Relaxed structures: W2S3Se

In W2S3Se, every W atom was replaced by Nb or Sn. Each began in the structure of W2S3Se, and the atoms and the lattice relaxed within its symmetry.

Sn2S3Se (P3m1), unstable to distortion according to a learned potential, relaxed in PBE+D3(BJ) (VASP):
{"group": "P3m1", "cell": {"a": 3.658, "c": 11.553}, "sites": [["S", "1a", 0, 0, 0.3898], ["S", "1c", "2/3", "1/3", 0.6133], ["S", "1c", "2/3", "1/3", 0.8928], ["Se", "1a", 0, 0, 0.1001], ["Sn", "1a", 0, 0, 0.7513], ["Sn", "1c", "2/3", "1/3", 0.2527]]}

Sn2S3Se (P3m1), held on the lattice of W2S3Se, relaxed in PBE+D3(BJ) (VASP) (doubtful):
{"group": "P3m1", "cell": {"a": 3.184, "c": 12.293}, "sites": [["S", "1a", 0, 0, 0.4096], ["S", "1c", "2/3", "1/3", 0.6071], ["S", "1c", "2/3", "1/3", 0.8936], ["Se", "1a", 0, 0, 0.0752], ["Sn", "1a", 0, 0, 0.7475], ["Sn", "1c", "2/3", "1/3", 0.2671]]}
